Relaxed structures: CuIn

One point defect at a time was put into CuIn: Cu-on-In antisite; B interstitial. The perfect cell has 24 atoms. Its lattice was held, and the atoms relaxed.

CuIn (P63/mmc), relaxed in r2SCAN:
{"group": "P6_3/mmc", "cell": {"a": 7.795, "c": 4.224}, "sites": [["Cu", "6h", 0.1179, 0.559, 0.25], ["In", "6h", 0.1822, 0.3643, 0.75]]}

CuIn (P63/mmc), relaxed in PBEsol:
{"group": "P6_3/mmc", "cell": {"a": 7.731, "c": 4.2}, "sites": [["Cu", "6h", 0.1178, 0.5589, 0.25], ["In", "6h", 0.1805, 0.3611, 0.75]]}

A neutral Cu-on-In antisite in CuIn (P63/mmc), 24-atom cell, relaxed in r2SCAN:
{"group": "Amm2", "cell": {"a": 8.448, "b": 7.795, "c": 13.501}, "sites": [["Cu", "2a", 0, 0, 0.4398], ["Cu", "2a", 0, 0, 0.7684], ["Cu", "2b", 0.5, 0, 0.4391], ["Cu", "4c", 0.2527, 0, 0.5567], ["Cu", "4d", 0, 0.1705, 0.2823], ["Cu", "4e", 0.5, 0.1624, 0.2796], ["Cu", "8f", 0.2497, 0.1589, 0.722], ["In", "2b", 0.5, 0, 0.8258], ["In", "4c", 0.2472, 0, 0.1919], ["In", "4d", 0, 0.2189, 0.5951], ["In", "4e", 0.5, 0.2216, 0.5929], ["In", "8f", 0.2429, 0.2388, 0.4104]]}

A neutral Cu-on-In antisite in CuIn (P63/mmc), 24-atom cell, relaxed in PBEsol:
{"group": "Amm2", "cell": {"a": 8.399, "b": 7.731, "c": 13.39}, "sites": [["Cu", "2a", 0, 0, 0.44], ["Cu", "2a", 0, 0, 0.7777], ["Cu", "2b", 0.5, 0, 0.439], ["Cu", "4c", 0.2536, 0, 0.5554], ["Cu", "4d", 0, 0.1698, 0.2823], ["Cu", "4e", 0.5, 0.1631, 0.2801], ["Cu", "8f", 0.2491, 0.1588, 0.7212], ["In", "2b", 0.5, 0, 0.8223], ["In", "4c", 0.248, 0, 0.1914], ["In", "4d", 0, 0.2184, 0.5955], ["In", "4e", 0.5, 0.2269, 0.5908], ["In", "8f", 0.2407, 0.245, 0.4113]]}

A neutral B interstitial in CuIn (P63/mmc), 24-atom cell, relaxed in r2SCAN:
25
Lattice="7.7949 0 0 -3.8975 6.7506 0 0 0 8.4479" pbc="T T T"
B -1.399 3.693 0.553
In 2.341 1.352 1.182
Cu 0.556 3.292 1.238
Cu -0.768 5.586 1.238
In 5.655 1.176 1.27
In 3.846 4.31 1.27
Cu -1.651 3.547 2.608
Cu 3.893 0.727 3.244
Cu 2.577 3.008 3.244
In 1.045 5.104 3.216
In 0.09 1.759 3.513
In -2.33 5.949 3.513
Cu -1.19 3.814 5.238
In 5.581 1.333 5.281
In 3.945 4.167 5.281
In 2.506 1.447 5.471
Cu 1.311 3.801 5.525
Cu 0.05 5.986 5.525
In 0.043 1.842 7.319
In -2.281 5.867 7.319
Cu 5.17 2.985 7.51
Cu -0.061 4.465 7.529
In 2.29 5.822 7.498
Cu 3.957 0.647 7.646
Cu 2.539 3.103 7.646

A neutral B interstitial in CuIn (P63/mmc), 24-atom cell, relaxed in PBEsol:
25
Lattice="7.7305 0 0 -3.8653 6.6948 0 0 0 8.3991" pbc="T T T"
B -1.384 3.663 0.586
In 2.296 1.325 1.172
Cu 0.572 3.295 1.246
Cu -0.727 5.542 1.247
In 5.623 1.156 1.251
In 3.814 4.293 1.251
Cu -1.698 3.483 2.622
Cu 3.869 0.744 3.217
Cu 2.579 2.979 3.217
In 1.151 5.128 3.179
In 0.105 1.768 3.501
In -2.281 5.902 3.501
In 5.539 1.309 5.244
Cu -1.195 3.773 5.205
In 3.903 4.143 5.244
In 2.469 1.426 5.44
Cu 1.285 3.76 5.475
Cu 0.033 5.927 5.475
In 0.03 1.801 7.293
In -2.292 5.821 7.293
In 2.226 5.749 7.449
Cu 5.144 2.97 7.464
Cu -0.097 4.408 7.478
Cu 3.913 0.656 7.594
Cu 2.525 3.061 7.594
